Relaxed structures: Ga3Al2N5

The amount of O in Ga3Al2N5 was varied, by putting it in place of one N atom (site 4 of 5) in cells of 30, 20 and 10 atoms. In each cell the atoms and the lattice relaxed.

O substituting for N (site 4 of 5) in Ga3Al2N5 (Cm), 6.67% O, relaxed in PBEsol (Quantum ESPRESSO):
30
Lattice="5.2378 -4.73 0.0005 5.2378 4.73 0.0005 -3.8087 0 6.7372" pbc="T T T"
Ga 0.005 0 0.009
N 7.178 -1.572 0.342
N 1.939 0 0.344
N 7.178 1.572 0.342
Al 2.376 -1.574 1.321
Al 7.625 0 1.328
Al 2.376 1.574 1.321
N 4.237 -1.579 1.684
N 9.48 0 1.688
N 4.237 1.579 1.684
Ga 4.804 0 2.623
Ga 4.749 -3.154 2.709
Ga 4.749 3.154 2.709
N 1.46 -1.581 2.977
N 6.696 0 2.984
N 1.46 1.581 2.977
Ga 1.915 -3.154 4.037
Ga 1.822 0 4.012
Ga 1.915 3.154 4.037
N 3.832 -3.143 4.443
N 3.832 3.143 4.443
O 3.856 0 4.502
Al 4.294 -1.607 5.434
Al -0.964 0 5.411
Al 4.294 1.607 5.434
N 0.912 -3.163 5.708
N 0.919 0 5.713
N 0.912 3.163 5.708
Ga 1.434 -1.583 6.732
Ga 1.434 1.583 6.732

O substituting for N (site 4 of 5) in Ga3Al2N5 (Cm), 10% O, relaxed in PBEsol (Quantum ESPRESSO):
20
Lattice="-5.2421 1.5747 -0.0004 0.0038 6.3116 -0.0037 -1.4302 -1.5748 -6.7542" pbc="T T T"
N -4.732 -0.001 -6.414
N -4.726 3.158 -6.409
Al -4.289 1.576 -5.431
Al -4.287 4.737 -5.428
N -2.43 1.591 -5.082
N -2.423 4.728 -5.069
Ga -1.888 0.011 -4.119
Ga -1.912 3.152 -4.042
N -5.212 1.583 -3.769
N -5.21 4.723 -3.774
Ga -4.761 3.156 -2.705
Ga -4.832 6.306 -2.744
N -2.839 3.154 -2.307
O -2.811 6.309 -2.218
Al -2.374 1.607 -1.306
Al -2.379 4.701 -1.305
N -0.514 1.575 -1.027
N -0.509 4.739 -1.045
Ga -5.236 1.573 -0.001
Ga -5.23 4.736 -0.01

O substituting for N (site 4 of 5) in Ga3Al2N5 (Cm), 20% O, relaxed in PBEsol (Quantum ESPRESSO):
10
Lattice="0 -3.1291 0 -5.2579 1.5645 0.1104 -1.2928 1.5645 -6.9478" pbc="T T T"
N -4.605 0 -6.493
Al -4.128 1.565 -5.515
N -2.25 1.565 -5.342
Ga -1.733 0 -4.26
N -5.004 1.565 -3.818
Ga -4.838 0 -2.715
O -3.006 0 -1.972
Al -2.415 -1.565 -1.223
N -0.533 -1.565 -1.126
Ga -5.233 1.565 0.042
